Relaxed structures: NbTe4

Films of NbTe4 with (110) faces were cut to different thicknesses. Each has the bulk's composition, and bare surfaces. The in-plane lattice was held at the bulk's, and all atoms relaxed.

The (110) surface of NbTe4 (P4/mcc), 9.2 Å film, relaxed in PBEsol (VASP):
20
Lattice="9.1744 0 0 0 6.7873 0 0 0 21.9155" pbc="T T F"
Te 3.987 0 6.77
Te 5.188 3.394 6.77
Te 6.572 0 7.829
Te 2.603 3.394 7.829
Nb 4.587 1.697 8.966
Nb 4.587 5.09 8.966
Te 2.365 0 9.539
Te 6.809 3.394 9.539
Te 8.279 0 10.754
Te 0.895 3.394 10.754
Te 5.483 0 11.161
Te 3.692 3.394 11.161
Te 2.222 0 12.377
Te 6.953 3.394 12.377
Nb 0 1.697 12.949
Nb 0 5.09 12.949
Te 7.19 0 14.087
Te 1.985 3.394 14.087
Te 0.6 0 15.145
Te 8.574 3.394 15.145

The (110) surface of NbTe4 (P4/mcc), 13.8 Å film, relaxed in PBEsol (VASP):
30
Lattice="9.1744 0 0 0 6.7873 0 0 0 26.5094" pbc="T T F"
Te 4.057 0 6.635
Te 5.118 3.394 6.635
Te 6.59 0 7.657
Te 2.584 3.394 7.657
Nb 4.587 1.697 8.838
Nb 4.587 5.09 8.838
Te 2.386 0 9.506
Te 6.789 3.394 9.506
Te 5.393 0 11.018
Te 3.781 3.394 11.018
Te 8.276 0 11.109
Te 0.898 3.394 11.109
Te 2.14 0 12.421
Te 7.034 3.394 12.421
Nb 0 1.697 13.255
Nb 0 5.09 13.255
Te 7.034 0 14.089
Te 2.14 3.394 14.089
Te 0.898 0 15.401
Te 8.276 3.394 15.401
Te 3.781 0 15.492
Te 5.393 3.394 15.492
Te 6.789 0 17.003
Te 2.386 3.394 17.003
Nb 4.587 1.697 17.671
Nb 4.587 5.09 17.671
Te 2.584 0 18.852
Te 6.59 3.394 18.852
Te 5.118 0 19.875
Te 4.057 3.394 19.875

The (110) surface of NbTe4 (P4/mcc), 18.4 Å film, relaxed in PBEsol (VASP):
40
Lattice="9.1744 0 0 0 6.7873 0 0 0 31.1033" pbc="T T F"
Te 4.056 0 6.657
Te 5.119 3.394 6.657
Te 6.594 0 7.712
Te 2.58 3.394 7.712
Nb 4.587 1.697 8.859
Nb 4.587 5.09 8.859
Te 2.38 0 9.523
Te 6.794 3.394 9.523
Te 5.415 0 11.048
Te 8.274 0 11.009
Te 0.9 3.394 11.009
Te 3.76 3.394 11.048
Te 2.168 0 12.42
Te 7.006 3.394 12.42
Nb 0 1.697 13.18
Nb 0 5.09 13.18
Te 7.042 0 14.062
Te 2.133 3.394 14.062
Te 0.819 0 15.333
Te 8.355 3.394 15.333
Te 3.768 0 15.77
Te 5.407 3.394 15.77
Te 6.72 0 17.041
Te 2.455 3.394 17.041
Nb 4.587 1.697 17.923
Nb 4.587 5.09 17.923
Te 2.419 0 18.684
Te 6.756 3.394 18.684
Te 5.487 0 20.094
Te 8.347 0 20.056
Te 0.828 3.394 20.056
Te 3.687 3.394 20.094
Te 2.207 0 21.58
Te 6.968 3.394 21.58
Nb 0 1.697 22.244
Nb 0 5.09 22.244
Te 7.167 0 23.391
Te 2.007 3.394 23.391
Te 0.532 0 24.446
Te 8.643 3.394 24.446
